Relaxed structures: MnSe

Biaxial strain was applied to MnSe in the (0001) plane. Positive strain is tensile. The atoms and the rest of the lattice relaxed, so that the only stress is the imposed one.

MnSe (P-3m1), spin-polarized, relaxed in r2SCAN+rVV10 (VASP):
{"group": "P-3m1", "cell": {"a": 4.216, "c": 6.307}, "sites": [["Mn", "2d", "1/3", "2/3", 0.1459], ["Se", "2d", "1/3", "2/3", 0.7426]]}

MnSe (P-3m1), spin-polarized, relaxed in rev-vdW-DF2 (VASP):
{"group": "P-3m1", "cell": {"a": 4.024, "c": 6.447}, "sites": [["Mn", "2d", "1/3", "2/3", 0.6153], ["Se", "2d", "1/3", "2/3", 0.2403]]}

MnSe (P-3m1), -2% biaxial strain in the (0001) plane, spin-polarized, relaxed in r2SCAN+rVV10 (VASP):
{"group": "P-3m1", "cell": {"a": 4.131, "c": 6.443}, "sites": [["Mn", "2d", "1/3", "2/3", 0.364], ["Se", "2d", "1/3", "2/3", 0.7577]]}

MnSe (P-3m1), -2% biaxial strain in the (0001) plane, spin-polarized, relaxed in rev-vdW-DF2 (VASP):
{"group": "P-3m1", "cell": {"a": 3.94, "c": 6.521}, "sites": [["Mn", "2d", "1/3", "2/3", 0.6087], ["Se", "2d", "1/3", "2/3", 0.2393]]}

MnSe (P-3m1), -1% biaxial strain in the (0001) plane, spin-polarized, relaxed in r2SCAN+rVV10 (VASP):
{"group": "P-3m1", "cell": {"a": 4.173, "c": 6.392}, "sites": [["Mn", "2d", "1/3", "2/3", 0.8605], ["Se", "2d", "1/3", "2/3", 0.2571]]}

MnSe (P-3m1), -1% biaxial strain in the (0001) plane, spin-polarized, relaxed in rev-vdW-DF2 (VASP):
{"group": "P-3m1", "cell": {"a": 3.98, "c": 6.486}, "sites": [["Mn", "2d", "1/3", "2/3", 0.612], ["Se", "2d", "1/3", "2/3", 0.2399]]}

MnSe (P-3m1), +1% biaxial strain in the (0001) plane, spin-polarized, relaxed in r2SCAN+rVV10 (VASP):
{"group": "P-3m1", "cell": {"a": 4.258, "c": 6.267}, "sites": [["Mn", "2d", "1/3", "2/3", 0.6489], ["Se", "2d", "1/3", "2/3", 0.2432]]}

MnSe (P-3m1), +1% biaxial strain in the (0001) plane, spin-polarized, relaxed in rev-vdW-DF2 (VASP):
{"group": "P-3m1", "cell": {"a": 4.06, "c": 6.411}, "sites": [["Mn", "2d", "1/3", "2/3", 0.8815], ["Se", "2d", "1/3", "2/3", 0.2592]]}

MnSe (P-3m1), +2% biaxial strain in the (0001) plane, spin-polarized, relaxed in r2SCAN+rVV10 (VASP):
{"group": "P-3m1", "cell": {"a": 4.3, "c": 6.188}, "sites": [["Mn", "2d", "1/3", "2/3", 0.1542], ["Se", "2d", "1/3", "2/3", 0.7428]]}

MnSe (P-3m1), +2% biaxial strain in the (0001) plane, spin-polarized, relaxed in rev-vdW-DF2 (VASP) (doubtful: it relaxed to a cell whose proportions differ from the given one's by over 8%):
{"group": "P-3m1", "cell": {"a": 4.1, "c": 6.377}, "sites": [["Mn", "2d", "1/3", "2/3", 0.6215], ["Se", "2d", "1/3", "2/3", 0.2414]]}

MnSe (P-3m1), +2% biaxial strain in the (0001) plane, other dimensions held, spin-polarized, relaxed in r2SCAN+rVV10 (VASP):
{"group": "P-3m1", "cell": {"a": 4.3, "c": 6.306}, "sites": [["Mn", "2d", "1/3", "2/3", 0.1504], ["Se", "2d", "1/3", "2/3", 0.7465]]}

MnSe (P-3m1), +2% biaxial strain in the (0001) plane, other dimensions held, spin-polarized, relaxed in rev-vdW-DF2 (VASP):
{"group": "P-3m1", "cell": {"a": 4.1, "c": 6.443}, "sites": [["Mn", "2d", "1/3", "2/3", 0.6202], ["Se", "2d", "1/3", "2/3", 0.2437]]}
